Relaxed structures: InGaSc2N4

The Sc and Ga atoms of InGaSc2N4 were arranged in different patterns on the sites that they share. All patterns used one cell of 16 atoms with 6 of these sites, and the atoms and the lattice relaxed.

InGaSc2N4 (P3m1), P3m1 order with 20% unlike pairs, relaxed in PBEsol (Quantum ESPRESSO):
{"group": "P3m1", "cell": {"a": 3.436, "c": 10.742}, "sites": [["Ga", "1a", 0, 0, 0.2546], ["In", "1c", "2/3", "1/3", 0.0067], ["N", "1a", 0, 0, 0.0731], ["N", "1a", 0, 0, 0.557], ["N", "1c", "2/3", "1/3", 0.3037], ["N", "1c", "2/3", "1/3", 0.8039], ["Sc", "1a", 0, 0, 0.7509], ["Sc", "1c", "2/3", "1/3", 0.5002]]}

InGaSc2N4 (P3m1), P3m1 order with 40% unlike pairs, relaxed in PBEsol (Quantum ESPRESSO):
{"group": "P3m1", "cell": {"a": 3.452, "c": 10.64}, "sites": [["Ga", "1c", "2/3", "1/3", 0.4995], ["In", "1c", "2/3", "1/3", 0.0034], ["N", "1a", 0, 0, 0.0711], ["N", "1a", 0, 0, 0.5461], ["N", "1c", "2/3", "1/3", 0.3179], ["N", "1c", "2/3", "1/3", 0.7983], ["Sc", "1a", 0, 0, 0.269], ["Sc", "1a", 0, 0, 0.7448]]}

InGaSc2N4 (P3m1), P3m1 order with 30% unlike pairs, relaxed in PBEsol (Quantum ESPRESSO):
{"group": "P3m1", "cell": {"a": 3.444, "c": 21.388}, "sites": [["Ga", "1a", 0, 0, 0.7504], ["Ga", "1b", "1/3", "2/3", 0.1264], ["In", "1a", 0, 0, 0.0024], ["In", "1a", 0, 0, 0.5026], ["N", "1a", 0, 0, 0.1507], ["N", "1a", 0, 0, 0.4006], ["N", "1a", 0, 0, 0.6601], ["N", "1a", 0, 0, 0.9004], ["N", "1b", "1/3", "2/3", 0.0352], ["N", "1b", "1/3", "2/3", 0.2775], ["N", "1b", "1/3", "2/3", 0.5369], ["N", "1b", "1/3", "2/3", 0.7742], ["Sc", "1a", 0, 0, 0.2495], ["Sc", "1b", "1/3", "2/3", 0.3749], ["Sc", "1b", "1/3", "2/3", 0.6351], ["Sc", "1b", "1/3", "2/3", 0.873]]}

InGaSc2N4 (P3m1), P3m1 order with 10% unlike pairs, relaxed in PBEsol (Quantum ESPRESSO):
{"group": "P3m1", "cell": {"a": 3.436, "c": 21.487}, "sites": [["Ga", "1a", 0, 0, 0.8681], ["Ga", "1c", "2/3", "1/3", 0.7526], ["In", "1c", "2/3", "1/3", 0.5039], ["In", "1c", "2/3", "1/3", 0.9949], ["N", "1a", 0, 0, 0.0296], ["N", "1a", 0, 0, 0.2796], ["N", "1a", 0, 0, 0.5387], ["N", "1a", 0, 0, 0.7767], ["N", "1c", "2/3", "1/3", 0.1557], ["N", "1c", "2/3", "1/3", 0.4027], ["N", "1c", "2/3", "1/3", 0.6626], ["N", "1c", "2/3", "1/3", 0.8926], ["Sc", "1a", 0, 0, 0.1272], ["Sc", "1a", 0, 0, 0.3764], ["Sc", "1a", 0, 0, 0.6362], ["Sc", "1c", "2/3", "1/3", 0.2523]]}
